Relaxed structures: MgAg3Zn3

The outermost plane of Ag on both faces of a (0001) film of MgAg3Zn3 was replaced by Cu, Au or Hg. The film has 28 atoms in its cell. They relaxed, at the in-plane lattice that an earlier step gave it.

A (0001) film of MgAg3Zn3, about 9 Å thick (on the ordered crystal's own axes), relaxed in PBEsol:
28
Lattice="7.5283 0 0 -3.7642 6.5197 0 0 0 19.7248" pbc="T T F"
Mg 0 4.346 6.286
Ag 3.117 0.595 6.456
Zn 0.574 1.464 6.457
Ag 5.455 2.402 6.456
Ag 2.721 3.523 6.456
Zn -2.783 5.29 6.457
Zn 2.209 6.285 6.457
Zn 1.567 0.251 8.745
Zn 6.528 1.231 8.745
Mg 3.764 2.173 8.702
Ag 1.028 3.01 8.724
Ag -1.672 4.125 8.724
Zn 3.198 5.037 8.745
Ag 0.644 5.905 8.724
Ag 3.121 0.615 11.001
Zn 0.566 1.482 10.979
Ag 5.436 2.395 11.001
Ag 2.736 3.51 11.001
Mg 0 4.346 11.023
Zn -2.763 5.288 10.979
Zn 2.197 6.269 10.979
Zn 1.555 0.235 13.268
Zn 6.548 1.229 13.268
Ag 1.043 2.997 13.269
Ag -1.691 4.118 13.269
Zn 3.19 5.056 13.268
Ag 0.648 5.925 13.269
Mg 3.764 2.173 13.439

A (0001) film of MgAg3Zn3, about 9 Å thick (on the ordered crystal's own axes), relaxed in r2SCAN:
28
Lattice="7.5283 0 0 -3.7642 6.5197 0 0 0 19.7248" pbc="T T F"
Mg 0 4.346 6.215
Ag 3.123 0.584 6.403
Zn 0.57 1.465 6.401
Ag 5.461 2.413 6.403
Ag 2.708 3.523 6.403
Zn -2.78 5.294 6.401
Zn 2.21 6.28 6.401
Zn 1.556 0.261 8.727
Zn 6.524 1.217 8.727
Mg 3.764 2.173 8.676
Ag 1.024 3.007 8.712
Ag -1.671 4.129 8.712
Zn 3.212 5.041 8.727
Ag 0.648 5.903 8.712
Ag 3.116 0.617 11.013
Zn 0.552 1.478 10.998
Ag 5.436 2.39 11.013
Ag 2.74 3.512 11.013
Mg 0 4.346 11.049
Zn -2.76 5.302 10.998
Zn 2.208 6.259 10.998
Zn 1.554 0.239 13.324
Zn 6.544 1.226 13.324
Ag 1.056 2.997 13.322
Ag -1.697 4.107 13.322
Zn 3.195 5.054 13.324
Ag 0.641 5.936 13.322
Mg 3.764 2.173 13.509

A (0001) film of MgAg3Zn3, about 9 Å thick (on the ordered crystal's own axes), with Cu for the outermost Ag, relaxed in PBEsol:
28
Lattice="7.5283 0 0 -3.7642 6.5197 0 0 0 20.1529" pbc="T T F"
Mg 0 4.346 6.567
Zn 0.55 1.433 6.75
Zn -2.798 5.327 6.75
Zn 2.249 6.279 6.75
Cu 3.012 0.836 6.939
Cu 5.298 2.19 6.939
Cu 2.982 3.493 6.939
Ag 1.116 3.028 8.838
Ag -1.7 4.039 8.838
Ag 0.584 5.972 8.838
Zn 1.621 0.209 9.01
Zn 6.537 1.299 9.01
Zn 3.135 5.012 9.01
Mg 3.764 2.173 9.102
Zn 0.63 1.508 11.143
Mg 0 4.346 11.051
Zn -2.773 5.221 11.143
Zn 2.144 6.311 11.143
Ag 3.18 0.548 11.315
Ag 5.464 2.48 11.315
Ag 2.648 3.492 11.315
Cu 0.782 3.026 13.214
Cu -1.534 4.329 13.214
Cu 0.752 5.684 13.214
Zn 1.515 0.24 13.403
Zn 6.562 1.192 13.403
Zn 3.215 5.087 13.403
Mg 3.764 2.173 13.585

A (0001) film of MgAg3Zn3, about 9 Å thick (on the ordered crystal's own axes), with Cu for the outermost Ag, relaxed in r2SCAN:
28
Lattice="7.5283 0 0 -3.7642 6.5197 0 0 0 20.1529" pbc="T T F"
Mg 0 4.346 6.495
Zn 0.514 1.451 6.686
Zn -2.765 5.349 6.686
Zn 2.251 6.24 6.686
Cu 2.977 0.82 6.897
Cu 5.33 2.168 6.897
Cu 2.986 3.532 6.897
Ag 1.108 3.029 8.825
Ag -1.695 4.046 8.825
Ag 0.587 5.965 8.825
Zn 1.603 0.225 8.987
Zn 6.532 1.275 8.987
Zn 3.158 5.019 8.987
Mg 3.764 2.173 9.059
Mg 0 4.346 11.094
Zn 0.606 1.501 11.166
Zn -2.768 5.244 11.166
Zn 2.161 6.294 11.166
Ag 3.177 0.555 11.328
Ag 5.46 2.474 11.328
Ag 2.656 3.491 11.328
Cu 0.779 2.988 13.256
Cu -1.566 4.351 13.256
Cu 0.787 5.7 13.256
Zn 1.514 0.28 13.467
Zn 6.529 1.171 13.467
Zn 3.25 5.069 13.467
Mg 3.764 2.173 13.658

A (0001) film of MgAg3Zn3, about 9 Å thick (on the ordered crystal's own axes), with Au for the outermost Ag, relaxed in PBEsol:
28
Lattice="7.5283 0 0 -3.7642 6.5197 0 0 0 20.1529" pbc="T T F"
Mg 0 4.346 6.502
Zn 0.64 1.51 6.635
Zn -2.777 5.211 6.635
Zn 2.137 6.319 6.635
Au 3.086 0.508 6.709
Au 5.545 2.419 6.709
Au 2.661 3.593 6.709
Mg 3.764 2.173 8.815
Zn 1.536 0.263 8.936
Zn 6.532 1.199 8.936
Zn 3.224 5.058 8.936
Ag 0.99 2.997 8.995
Ag -1.664 4.163 8.995
Ag 0.673 5.879 8.995
Ag 3.091 0.641 11.157
Zn 0.54 1.462 11.217
Ag 5.428 2.356 11.157
Ag 2.774 3.522 11.157
Zn -2.768 5.321 11.217
Zn 2.228 6.257 11.217
Mg 0 4.346 11.338
Au 1.103 2.927 13.444
Au -1.781 4.101 13.444
Au 0.678 6.012 13.444
Zn 1.627 0.201 13.517
Zn 6.541 1.309 13.517
Zn 3.124 5.01 13.517
Mg 3.764 2.173 13.651

A (0001) film of MgAg3Zn3, about 9 Å thick (on the ordered crystal's own axes), with Au for the outermost Ag, relaxed in r2SCAN:
28
Lattice="7.5283 0 0 -3.7642 6.5197 0 0 0 20.1529" pbc="T T F"
Mg 0 4.346 6.409
Zn 0.654 1.512 6.574
Zn -2.782 5.197 6.574
Zn 2.128 6.33 6.574
Au 3.082 0.464 6.662
Au 5.586 2.437 6.662
Au 2.625 3.619 6.662
Mg 3.764 2.173 8.747
Zn 1.527 0.273 8.915
Zn 6.529 1.186 8.915
Zn 3.237 5.061 8.915
Ag 0.983 2.994 9
Ag -1.663 4.172 9
Ag 0.68 5.874 9
Ag 3.084 0.646 11.153
Zn 0.528 1.459 11.238
Ag 5.427 2.348 11.153
Ag 2.782 3.526 11.153
Zn -2.765 5.333 11.238
Zn 2.237 6.247 11.238
Mg 0 4.346 11.406
Au 1.14 2.901 13.491
Au -1.822 4.082 13.491
Au 0.682 6.056 13.491
Zn 1.637 0.19 13.579
Zn 6.546 1.322 13.579
Zn 3.11 5.007 13.579
Mg 3.764 2.173 13.744

A (0001) film of MgAg3Zn3, about 9 Å thick (on the ordered crystal's own axes), with Hg for the outermost Ag, relaxed in PBEsol:
28
Lattice="7.5283 0 0 -3.7642 6.5197 0 0 0 20.1529" pbc="T T F"
Hg 3.169 0.535 6.315
Hg 5.48 2.477 6.315
Hg 2.643 3.507 6.315
Mg 0 4.346 6.544
Zn 0.575 1.451 6.715
Zn -2.795 5.296 6.715
Zn 2.22 6.292 6.715
Mg 3.764 2.173 8.886
Ag 1.048 3.014 8.946
Ag -1.678 4.105 8.946
Ag 0.63 5.921 8.946
Zn 1.582 0.239 8.959
Zn 6.53 1.25 8.959
Zn 3.181 5.03 8.959
Ag 3.134 0.599 11.207
Zn 0.583 1.489 11.194
Ag 5.443 2.415 11.207
Ag 2.716 3.506 11.207
Zn -2.766 5.27 11.194
Zn 2.183 6.28 11.194
Mg 0 4.346 11.267
Zn 1.544 0.228 13.438
Zn 6.559 1.223 13.438
Zn 3.189 5.069 13.438
Mg 3.764 2.173 13.609
Hg 1.121 3.012 13.838
Hg -1.716 4.042 13.838
Hg 0.595 5.985 13.838

A (0001) film of MgAg3Zn3, about 9 Å thick (on the ordered crystal's own axes), with Hg for the outermost Ag, relaxed in r2SCAN:
28
Lattice="7.5283 0 0 -3.7642 6.5197 0 0 0 20.1529" pbc="T T F"
Hg 3.178 0.523 6.213
Hg 5.487 2.491 6.213
Hg 2.628 3.506 6.213
Mg 0 4.346 6.505
Zn 0.577 1.45 6.664
Zn -2.797 5.295 6.664
Zn 2.22 6.294 6.664
Zn 1.57 0.249 8.934
Zn 6.528 1.235 8.934
Mg 3.764 2.173 8.857
Ag 1.043 3.007 8.939
Ag -1.682 4.113 8.939
Zn 3.195 5.036 8.934
Ag 0.639 5.919 8.939
Ag 3.125 0.6 11.214
Zn 0.569 1.484 11.219
Ag 5.446 2.407 11.214
Ag 2.721 3.513 11.214
Zn -2.764 5.285 11.219
Zn 2.194 6.271 11.219
Mg 0 4.346 11.296
Zn 1.544 0.225 13.489
Zn 6.561 1.224 13.489
Zn 3.187 5.07 13.489
Mg 3.764 2.173 13.647
Hg 1.136 3.013 13.94
Hg -1.722 4.029 13.94
Hg 0.586 5.997 13.94
